Relaxed structures: PbHfO3

Films of PbHfO3 were cut with (11-20) or (10-11) faces. Each has the bulk's composition, and bare surfaces. Indices refer to the conventional cell of the ordered crystal (R-3). The in-plane lattice was held at the bulk's, and all atoms relaxed.

PbHfO3 (R-3), relaxed in r2SCAN:
{"group": "R-3", "cell": {"a": 5.498, "c": 19.965}, "sites": [["Hf", "6c", 0, 0, 0.334], ["O", "18f", 0.0012, 0.3605, 0.9443], ["Pb", "6c", 0, 0, 0.1115]]}

PbHfO3 (R-3), relaxed in HSE06 (doubtful: it relaxed to a cell whose proportions differ from the given one's by over 8%):
{"group": "R-3", "cell": {"a": 5.485, "c": 22.497}, "sites": [["Hf", "6c", 0, 0, 0.3334], ["O", "18f", 0.0002, 0.6429, 0.9508], ["Pb", "6c", 0, 0, 0.0987]]}

The (11-20) surface of PbHfO3 (R-3), 11.0 Å film, relaxed in r2SCAN:
40
Lattice="9.189 -0.2876 0 -2.4009 6.9662 0 0 0 23.2985" pbc="T T F"
O 2.586 2.058 6.611
O 4.718 4.112 6.614
O -1.762 6.34 6.791
Pb 2.376 4.381 7.151
Pb 4.707 1.996 7.299
Hf 1.104 1.123 7.626
Hf 5.679 5.571 7.632
O 8.291 0.62 8.223
O 1.086 2.99 8.671
O 3.813 5.644 8.652
O 1.995 0.47 9.25
O 3.96 2.777 9.339
O 6.306 4.69 9.272
Pb -0.765 5.342 10.134
Pb 7.583 1.323 10.273
Hf 2.155 2.358 10.3
Hf 4.374 4.595 10.297
O 2.518 4.22 11.132
O 0.406 1.952 11.337
O 4.843 6.307 11.349
O 5.339 3.711 11.949
O 2.988 1.387 11.962
O -1.524 6.085 12.166
Hf 1.239 0.981 12.998
Pb 5 1.728 13.025
Hf 5.809 5.423 13.001
Pb 1.759 4.964 13.164
O 8.623 0.275 13.959
O 1.4 2.869 14.048
O 3.877 5.328 14.027
O 2.309 0.349 14.627
O 6.37 4.374 14.647
O 4.293 2.431 15.075
Hf 2.291 2.216 15.673
Hf 4.504 4.447 15.667
Pb 7.877 1.056 15.999
Pb -1.382 5.924 16.148
O 2.756 3.965 16.507
O 0.808 1.281 16.687
O 5.464 5.906 16.685

The (11-20) surface of PbHfO3 (R-3), 11.0 Å film, relaxed in PBEsol:
40
Lattice="8.9274 0 0 -2.123 6.6947 0 0 0 23.2985" pbc="T T F"
O 2.541 2.107 6.588
O 4.718 4.172 6.601
O -1.427 6.037 6.876
Pb 2.389 4.402 7.201
Pb 4.685 2.037 7.271
Hf 1.101 1.144 7.631
Hf 5.703 5.592 7.643
O 8.015 0.934 8.148
O 1.044 3.001 8.707
O 3.85 5.73 8.67
O 2.039 0.515 9.234
O 3.946 2.832 9.309
O 6.289 4.689 9.281
Pb -0.469 5.083 10.08
Pb 7.328 1.597 10.244
Hf 2.18 2.363 10.308
Hf 4.359 4.644 10.302
O 2.497 4.249 11.099
O 0.414 1.957 11.337
O 4.853 6.324 11.385
O 5.354 3.718 11.914
O 2.989 1.39 11.962
O -1.217 5.793 12.2
Hf 1.223 0.984 12.99
Hf 5.848 5.397 12.997
Pb 5.002 1.75 13.054
Pb 1.748 4.959 13.219
O 8.384 0.515 13.99
O 3.918 5.353 14.018
O 1.364 2.832 14.064
O 2.358 0.346 14.591
O 6.357 4.312 14.629
O 4.315 2.413 15.15
Hf 2.302 2.203 15.667
Hf 4.504 4.45 15.655
Pb 7.645 1.31 16.028
Pb -1.109 5.64 16.097
O 2.707 4.005 16.422
O 0.861 1.24 16.71
O 5.489 5.87 16.698

The (11-20) surface of PbHfO3 (R-3), 11.0 Å film, relaxed in HSE06:
40
Lattice="9.7815 -0.9103 0 -3.0088 7.5738 0 0 0 23.2985" pbc="T T F"
O 2.59 2.044 6.615
O 4.695 4.1 6.614
O -2.441 7.003 6.73
Pb 2.364 4.371 7.157
Pb 4.691 2 7.292
Hf 1.092 1.126 7.626
Hf 5.639 5.578 7.627
O 8.883 -0.004 8.281
O 1.095 2.977 8.657
O 3.788 5.611 8.651
O 1.967 0.447 9.254
O 3.946 2.764 9.339
O 6.3 4.698 9.259
Pb -1.414 5.962 10.169
Pb 8.182 0.708 10.307
Hf 2.137 2.353 10.295
Hf 4.381 4.568 10.294
O 2.531 4.199 11.151
O 0.403 1.944 11.343
O 4.826 6.292 11.342
O 2.984 1.387 11.956
O 5.333 3.703 11.956
O -2.153 6.706 12.147
Hf 1.25 0.978 13.004
Pb 4.986 1.713 12.992
Hf 5.779 5.427 13.004
Pb 1.792 4.943 13.13
O 9.222 -0.343 13.959
O 1.42 2.884 14.045
O 3.86 5.297 14.039
O 2.292 0.354 14.642
O 6.372 4.383 14.647
O 4.285 2.425 15.018
Hf 2.295 2.206 15.672
Hf 4.521 4.416 15.671
Pb 8.477 0.421 16.006
Pb -1.986 6.535 16.141
O 2.819 3.903 16.568
O 0.796 1.288 16.683
O 5.464 5.895 16.684

The (10-11) surface of PbHfO3 (R-3), 13.9 Å film, relaxed in r2SCAN:
30
Lattice="7.3661 0.1534 0 -2.1571 5.0571 0 0 0 26.3532" pbc="T T F"
O 5.117 3.013 6.615
Pb 3.51 4.374 6.724
O -0.119 4.592 7.791
Hf -0.785 2.737 7.94
O 6.633 0.782 8.051
O 1.146 2.369 8.867
Hf 1.008 0.395 9.251
O 5.658 3.479 9.56
Pb 2.106 3.856 10.304
O 2.541 0.229 10.633
O -0.066 0.801 11.075
Pb 5.514 2.268 11.489
O 1.892 2.707 12.266
Hf 1.506 0.641 12.402
O -0.879 3.675 12.794
O 3.232 0.317 13.559
Hf 0.847 3.352 13.951
O 0.461 1.286 14.087
Pb 4.205 1.878 14.864
O 2.419 3.191 15.278
O -0.188 3.763 15.721
Pb 0.247 0.136 16.049
O 4.061 0.667 16.793
Hf 1.345 3.598 17.102
O 1.207 1.623 17.486
O 3.086 3.364 18.302
Hf 3.138 1.255 18.413
O 0.314 4.457 18.562
Pb 4.052 4.828 19.63
O 4.602 1.133 19.738

The (10-11) surface of PbHfO3 (R-3), 13.9 Å film, relaxed in PBEsol:
30
Lattice="7.0232 0 0 -2.1623 5.0693 0 0 0 26.3532" pbc="T T F"
O 4.589 2.774 6.678
Pb 2.937 4.105 6.858
O -0.255 4.507 7.778
Hf -0.955 2.656 7.961
O 6.131 0.56 8.133
O 1.063 2.308 8.764
Hf 0.909 0.344 9.226
O 5.192 3.295 9.587
Pb 1.975 3.79 10.303
O 2.44 0.212 10.62
O -0.151 0.754 11.058
Pb 5.082 2.066 11.51
O 1.817 2.657 12.289
Hf 1.401 0.593 12.397
O -0.982 3.654 12.824
O 3.143 0.264 13.53
Hf 0.761 3.325 13.956
O 0.345 1.26 14.064
Pb 4.104 1.852 14.843
O 2.313 3.164 15.295
O -0.278 3.706 15.733
Pb 0.187 0.128 16.05
O 3.993 0.622 16.766
Hf 1.253 3.573 17.127
O 1.099 1.61 17.589
O 3.054 3.358 18.221
Hf 3.117 1.262 18.392
O 0.255 4.48 18.575
Pb 4.085 4.882 19.495
O 4.596 1.144 19.675
